Relaxed structures: VInSbF6

In VInSbF6, every Sb atom was replaced by P, As or Bi. Each began in the structure of VInSbF6, and the atoms and the lattice relaxed within its symmetry.

VInSbF6 (P3), spin-polarized, relaxed in r2SCAN (doubtful: two programs disagree under PBEsol):
{"group": "P3", "cell": {"a": 5.82, "c": 5.583}, "sites": [["F", "3d", 0.0713, 0.7375, 0.3162], ["F", "3d", 0.4483, 0.0375, 0.6668], ["In", "1a", 0, 0, 0.0229], ["Sb", "1c", "2/3", "1/3", 0.435], ["V", "1b", "1/3", "2/3", 0.4986]]}

VInSbF6 (P3), spin-polarized, relaxed in PBEsol (doubtful: two programs disagree under PBEsol):
{"group": "P3", "cell": {"a": 5.785, "c": 5.434}, "sites": [["F", "3d", 0.0674, 0.7283, 0.3147], ["F", "3d", 0.4403, 0.03, 0.6771], ["In", "1a", 0, 0, 0.9977], ["Sb", "1c", "2/3", "1/3", 0.4323], ["V", "1b", "1/3", "2/3", 0.5004]]}

VInSbF6 (P3), spin-polarized, relaxed in HSE06 (doubtful: it relaxed to a cell whose proportions differ from the given one's by over 8%):
{"group": "P3", "cell": {"a": 5.844, "c": 6.198}, "sites": [["F", "3d", 0.0676, 0.7297, 0.3216], ["F", "3d", 0.4439, 0.0347, 0.6481], ["In", "1a", 0, 0, 0.0606], ["Sb", "1c", "2/3", "1/3", 0.4468], ["V", "1b", "1/3", "2/3", 0.4889]]}

VInPF6 (P3), spin-polarized, relaxed in PBEsol (doubtful: two programs disagree under PBEsol):
{"group": "P3", "cell": {"a": 5.707, "c": 6.597}, "sites": [["F", "3d", 0.0742, 0.7418, 0.3325], ["F", "3d", 0.4596, 0.0697, 0.6206], ["In", "1a", 0, 0, 0.0979], ["P", "1c", "2/3", "1/3", 0.4809], ["V", "1b", "1/3", "2/3", 0.4676]]}

VInPF6 (P3), spin-polarized, relaxed in HSE06:
{"group": "P3", "cell": {"a": 5.878, "c": 7.103}, "sites": [["F", "3d", 0.0867, 0.7559, 0.337], ["F", "3d", 0.4743, 0.0772, 0.6096], ["In", "1a", 0, 0, 0.1235], ["P", "1c", "2/3", "1/3", 0.4872], ["V", "1b", "1/3", "2/3", 0.4551]]}

VInAsF6 (P3), spin-polarized, relaxed in PBEsol (doubtful: two programs disagree under PBEsol):
{"group": "P3", "cell": {"a": 5.632, "c": 6.108}, "sites": [["As", "1c", "2/3", "1/3", 0.4656], ["F", "3d", 0.0542, 0.7177, 0.3197], ["F", "3d", 0.4395, 0.0411, 0.6473], ["In", "1a", 0, 0, 0.0561], ["V", "1b", "1/3", "2/3", 0.4829]]}

VInAsF6 (P3), spin-polarized, relaxed in HSE06:
{"group": "P3", "cell": {"a": 5.711, "c": 6.922}, "sites": [["As", "1c", "2/3", "1/3", 0.4701], ["F", "3d", 0.0589, 0.7244, 0.3301], ["F", "3d", 0.4476, 0.05, 0.6223], ["In", "1a", 0, 0, 0.1044], ["V", "1b", "1/3", "2/3", 0.4738]]}

VInBiF6 (P3), spin-polarized, relaxed in PBEsol (doubtful: two programs disagree under PBEsol):
{"group": "P3", "cell": {"a": 5.851, "c": 5.106}, "sites": [["Bi", "1c", "2/3", "1/3", 0.4173], ["F", "3d", 0.0669, 0.7218, 0.3069], ["F", "3d", 0.4321, 0.0119, 0.7036], ["In", "1a", 0, 0, 0.9483], ["V", "1b", "1/3", "2/3", 0.5086]]}

VInAsF6 (P3), held on the lattice of VInSbF6, spin-polarized, relaxed in r2SCAN (doubtful: two programs disagree under PBEsol):
{"group": "P3", "cell": {"a": 5.82, "c": 5.583}, "sites": [["As", "1c", "2/3", "1/3", 0.465], ["F", "3d", 0.0677, 0.7311, 0.3144], ["F", "3d", 0.4546, 0.0553, 0.6561], ["In", "1a", 0, 0, 0.043], ["V", "1b", "1/3", "2/3", 0.4864]]}

VInAsF6 (P3), held on the lattice of VInSbF6, spin-polarized, relaxed in PBEsol (doubtful: two programs disagree under PBEsol):
{"group": "P3", "cell": {"a": 5.785, "c": 5.434}, "sites": [["As", "1c", "2/3", "1/3", 0.4619], ["F", "3d", 0.0586, 0.7143, 0.3121], ["F", "3d", 0.4443, 0.0481, 0.6648], ["In", "1a", 0, 0, 0.0243], ["V", "1b", "1/3", "2/3", 0.4889]]}

VInAsF6 (P3), held on the lattice of VInSbF6, spin-polarized, relaxed in HSE06 (doubtful: it relaxed to a cell whose proportions differ from the given one's by over 8%):
{"group": "P3", "cell": {"a": 5.844, "c": 6.195}, "sites": [["As", "1c", "2/3", "1/3", 0.4705], ["F", "3d", 0.0625, 0.7233, 0.3221], ["F", "3d", 0.4523, 0.0558, 0.6386], ["In", "1a", 0, 0, 0.0765], ["V", "1b", "1/3", "2/3", 0.4766]]}
